Relaxed structures: In5AlN6

In In5AlN6, one N atom in 24 (site 4 of 6) was replaced by O, S or As. All runs used one cell of 48 atoms, in which the atoms and the lattice relaxed.

In5AlN6 (P3m1), relaxed in PBE (VASP):
{"group": "P3m1", "cell": {"a": 3.503, "c": 17.117}, "sites": [["Al", "1b", "1/3", "2/3", 0.3303], ["In", "1b", "1/3", "2/3", 0.0049], ["In", "1b", "1/3", "2/3", 0.661], ["In", "1c", "2/3", "1/3", 0.1767], ["In", "1c", "2/3", "1/3", 0.4889], ["In", "1c", "2/3", "1/3", 0.8329], ["N", "1b", "1/3", "2/3", 0.2204], ["N", "1b", "1/3", "2/3", 0.5335], ["N", "1b", "1/3", "2/3", 0.8773], ["N", "1c", "2/3", "1/3", 0.0491], ["N", "1c", "2/3", "1/3", 0.3596], ["N", "1c", "2/3", "1/3", 0.7054]]}

O substituting for N (site 4 of 6) in In5AlN6 (P3m1), 1 in 24, spin-polarized, relaxed in PBE (VASP):
{"group": "P3m1", "cell": {"a": 7.015, "c": 17.17}, "sites": [["Al", "1a", 0, 0, 0.6705], ["Al", "3d", 0.5011, 0.0021, 0.6708], ["In", "1a", 0, 0, 0.3331], ["In", "1a", 0, 0, 0.9955], ["In", "1c", "2/3", "1/3", 0.1664], ["In", "1c", "2/3", "1/3", 0.5121], ["In", "1c", "2/3", "1/3", 0.8241], ["In", "3d", 0.1666, 0.3332, 0.8242], ["In", "3d", 0.1671, 0.3342, 0.1661], ["In", "3d", 0.1704, 0.3408, 0.5123], ["In", "3d", 0.5, 0.0001, 0.9951], ["In", "3d", 0.5006, 0.0012, 0.3382], ["N", "1a", 0, 0, 0.1231], ["N", "1a", 0, 0, 0.7797], ["N", "1c", "2/3", "1/3", 0.2942], ["N", "1c", "2/3", "1/3", 0.641], ["N", "1c", "2/3", "1/3", 0.951], ["N", "3d", 0.0003, 0.5001, 0.7798], ["N", "3d", 0.1659, 0.3318, 0.6402], ["N", "3d", 0.1666, 0.3332, 0.9511], ["N", "3d", 0.1673, 0.3347, 0.2948], ["N", "3d", 0.5001, 0.0002, 0.1225], ["N", "3d", 0.5007, 0.0013, 0.4662], ["O", "1a", 0, 0, 0.4656]]}

S substituting for N (site 4 of 6) in In5AlN6 (P3m1), 1 in 24, spin-polarized, relaxed in PBE (VASP):
{"group": "P3m1", "cell": {"a": 7.055, "c": 17.323}, "sites": [["Al", "1a", 0, 0, 0.6731], ["Al", "3d", 0.5014, 0.0028, 0.6744], ["In", "1a", 0, 0, 0.311], ["In", "1a", 0, 0, 0.996], ["In", "1c", "2/3", "1/3", 0.1665], ["In", "1c", "2/3", "1/3", 0.5133], ["In", "1c", "2/3", "1/3", 0.8256], ["In", "3d", 0.0001, 0.5, 0.3379], ["In", "3d", 0.1663, 0.3327, 0.8256], ["In", "3d", 0.1698, 0.3396, 0.1622], ["In", "3d", 0.1823, 0.3646, 0.5186], ["In", "3d", 0.5005, 0.001, 0.994], ["N", "1a", 0, 0, 0.1238], ["N", "1a", 0, 0, 0.7813], ["N", "1c", "2/3", "1/3", 0.2946], ["N", "1c", "2/3", "1/3", 0.6429], ["N", "1c", "2/3", "1/3", 0.9508], ["N", "3d", 0.1662, 0.3324, 0.9516], ["N", "3d", 0.167, 0.334, 0.6444], ["N", "3d", 0.1715, 0.3431, 0.2898], ["N", "3d", 0.5001, 0.0001, 0.7823], ["N", "3d", 0.501, 0.002, 0.4666], ["N", "3d", 0.5016, 0.0033, 0.1202], ["S", "1a", 0, 0, 0.4583]]}

As substituting for N (site 4 of 6) in In5AlN6 (P3m1), 1 in 24, relaxed in PBE (VASP):
{"group": "P3m1", "cell": {"a": 7.061, "c": 17.328}, "sites": [["Al", "1a", 0, 0, 0.6728], ["Al", "3d", 0.5003, 0.0007, 0.6751], ["As", "1a", 0, 0, 0.4545], ["In", "1a", 0, 0, 0.3089], ["In", "1a", 0, 0, 0.996], ["In", "1c", "2/3", "1/3", 0.1674], ["In", "1c", "2/3", "1/3", 0.5126], ["In", "1c", "2/3", "1/3", 0.8254], ["In", "3d", 0.002, 0.501, 0.3389], ["In", "3d", 0.1662, 0.3324, 0.8254], ["In", "3d", 0.1706, 0.3411, 0.1613], ["In", "3d", 0.18, 0.3601, 0.5196], ["In", "3d", 0.5008, 0.0016, 0.9935], ["N", "1a", 0, 0, 0.1237], ["N", "1a", 0, 0, 0.7813], ["N", "1c", "2/3", "1/3", 0.2956], ["N", "1c", "2/3", "1/3", 0.6431], ["N", "1c", "2/3", "1/3", 0.9506], ["N", "3d", 0.1661, 0.3322, 0.9517], ["N", "3d", 0.1693, 0.3385, 0.6464], ["N", "3d", 0.1731, 0.3461, 0.2874], ["N", "3d", 0.5002, 0.0004, 0.4674], ["N", "3d", 0.5003, 0.0005, 0.7833], ["N", "3d", 0.5024, 0.0048, 0.1194]]}

As substituting for N (site 4 of 6) in In5AlN6 (P3m1), 1 in 24, relaxed in r2SCAN (VASP):
{"group": "P3m1", "cell": {"a": 6.999, "c": 17.173}, "sites": [["Al", "1a", 0, 0, 0.673], ["Al", "3d", 0.5004, 0.0007, 0.6751], ["As", "1a", 0, 0, 0.4541], ["In", "1a", 0, 0, 0.3085], ["In", "1a", 0, 0, 0.9963], ["In", "1c", "2/3", "1/3", 0.1678], ["In", "1c", "2/3", "1/3", 0.5122], ["In", "1c", "2/3", "1/3", 0.8254], ["In", "3d", 0.0023, 0.5012, 0.339], ["In", "3d", 0.1662, 0.3324, 0.8256], ["In", "3d", 0.1707, 0.3413, 0.1613], ["In", "3d", 0.1798, 0.3596, 0.5194], ["In", "3d", 0.5009, 0.0017, 0.9936], ["N", "1a", 0, 0, 0.124], ["N", "1a", 0, 0, 0.7815], ["N", "1c", "2/3", "1/3", 0.2959], ["N", "1c", "2/3", "1/3", 0.6428], ["N", "1c", "2/3", "1/3", 0.9506], ["N", "3d", 0.1661, 0.3321, 0.9519], ["N", "3d", 0.1691, 0.3383, 0.6462], ["N", "3d", 0.1732, 0.3464, 0.2873], ["N", "3d", 0.5001, 0.0001, 0.4674], ["N", "3d", 0.5002, 0.0004, 0.7833], ["N", "3d", 0.5026, 0.0052, 0.1194]]}
